Trigonal Mo2MnS2Se4 from first principles

Mo2MnS2Se4 was derived from Mo2CrS2Se4 (P3m1) by replacing Cr by Mn.

Method
The geometry is from r2SCAN+rVV10 (our DFT code, 500 eV cutoff) under symmetry constraints. Single-point runs followed with the hybrid HSE06 (VASP).

Computing times, on virtual CPUs of a shared AMD EPYC server
Method | k-points | One run
r2SCAN+rVV10 (our DFT code) | 11×11×2 | 77 s on 2 CPUs
r2SCAN (our DFT code) | 11×11×2 | 2 min on 1 CPU
r2SCAN-L (VASP) | 11×11×2 | not given
HSE06 (VASP) | 10×10×2 | not given
One run is the wall time to compute the 9-atom cell from scratch, at fixed geometry with those k-points, plus any analysis of its bands, orbitals and charges, which differs between methods. HSE06 (VASP) takes its exact exchange from every second k-point along each axis.

r2SCAN+rVV10 tends to overstate a metal's moments. The formation energy's elemental references include antiferromagnetic fcc Mn and the S8 molecule. HSE06 tends to make a metal's bands too wide and its moments too large, so a GGA is often nearer to measurement. The density of states is a broadened average over interpolated bands, and can be 20% or more from the value at the Fermi level itself. Bulk Mo2MnS2Se4 was computed with parallel spins. At its relaxed geometry under rVV10, the lower of two antiparallel starts ends about 205 meV per magnetic atom lower, so the moment, gap and stability given are not the ground state's. That test may not hold for r2SCAN+rVV10, which finds much larger moments.

Properties
Formation energy (eV/atom): r2SCAN+rVV10 gives −0.712
Spin moment per atom (μB): r2SCAN+rVV10 gives 0.33, HSE06 gives 0.33
Volume per atom (Å³): r2SCAN+rVV10 gives 20.43
Density of states at E_F (states/eV per atom): r2SCAN+rVV10 gives 0.19, HSE06 gives 0.07

It has no band gap in r2SCAN+rVV10, and the states at the Fermi level are mainly S p and Mn d. It has none in HSE06 either. In VASP, rVV10 gives a spin moment per atom of 0.20 μB (while in our DFT code it gives 0.15 μB) and a density of states at E_F of 0.43 states/eV per atom (while in our DFT code it gives 0.35 states/eV per atom). rVV10 in our DFT code disagrees on the spin moment per atom, giving 0.15 μB.

Stability
At 0 K, r2SCAN+rVV10 finds no imaginary vibration at the zone centre, though rVV10 in our DFT code finds a vibration that is very soft or unstable.

Structure
The crystal is trigonal (P3m1). Its primitive cell in POSCAR format:
Mo2MnS2Se4
1.0
1.6519 2.8611 0
-3.3037 0 0
0 0 19.4573
S Mn Se Mo
2 1 4 2
Direct
0.3333 0.6667 0.072
0.3333 0.6667 0.9269
0 0 0.9994
0 0 0.5966
0 0 0.767
0.3333 0.6667 0.2603
0.3333 0.6667 0.4307
0 0 0.3455
0.3333 0.6667 0.6819